Crystal record: ZnIrF6 (R-3)

The starting structure is a calculated one, made by putting other elements into a structure from the Materials Project or the Crystallography Open Database and relaxing it with the learned potential PET-OMat.

We optimised the atoms and lattice with plane-wave r2SCAN in VASP, keeping the symmetry. We then ran the hybrid HSE06 (VASP) on the result. For comparison we relaxed it with PBEsol (GPAW).

Computing times, on virtual CPUs of a shared Intel Xeon server
Method | k-points | One run
r2SCAN (VASP) | 8×8×8 | not given
r2SCAN (GPAW) | 8×8×8 | 4.6 min on 8 CPUs
PBEsol (GPAW) | 8×8×8 | 1.8 min on 6 CPUs
HSE06 (VASP) | 8×8×8 | not given
RPA@r2SCAN (VASP) | n/a | not given
One run is the wall time to compute the 8-atom cell from scratch, at fixed geometry with those k-points, plus any analysis of its bands, orbitals and charges, which differs between methods. HSE06 (VASP) takes its exact exchange from every second k-point along each axis. The RPA's time for a cell covers about twenty starts of its program, on the primitive cell and several k-meshes, which count as one run.

Spin-orbit coupling is left out of the properties listed below, though the crystal holds Ir. Bulk ZnIrF6 was computed with parallel spins. At its relaxed geometry under PBEsol, one antiparallel start ends about 20 meV per magnetic atom higher, and no other order was tried.

The crystal is trigonal (R-3). Its primitive cell in JSON:
{"lattice_angstrom": [[2.4937, 1.4397, 4.6158], [-2.4937, 1.4397, 4.6158], [0.0, -2.8795, 4.6158]], "species": ["F", "F", "F", "F", "F", "F", "Zn", "Ir"], "fractional": [[0.1066, 0.4037, 0.7418], [0.8934, 0.5963, 0.2582], [0.4037, 0.7418, 0.1066], [0.5963, 0.2582, 0.8934], [0.7418, 0.1066, 0.4037], [0.2582, 0.8934, 0.5963], [0.0, 0.0, 0.0], [0.5, 0.5, 0.5]]}

At 0 K, the machine-learned potential SevenNet-l3i5 finds no imaginary vibration in a supercell of 64 atoms. The RPA's numerical error is about 5 meV per atom in a crystal with a clear gap and 15 in one without (40 in a magnetic metal), or at times three times that, so it doesn't resolve smaller differences. In RPA@r2SCAN (VASP), at the r2SCAN geometry, this crystal's formation energy from the elements is −1.810 eV/atom.

Property | r2SCAN | HSE06 | PBEsol
Band gap (eV) | 0.41 | 2.06 | 0.00
Formation energy (eV/atom) | −1.995 | n/a | −1.748
Spin moment per atom (μB) | 0.12 | 0.12 | 0.12
Volume per atom (Å³) | 12.43 | n/a | 12.42

In r2SCAN the valence edge is mainly Ir d and F p; the conduction edge is mainly Ir d. The machine-learned potential SevenNet-l3i5 disagrees on the volume per atom, giving 13.91 Å³.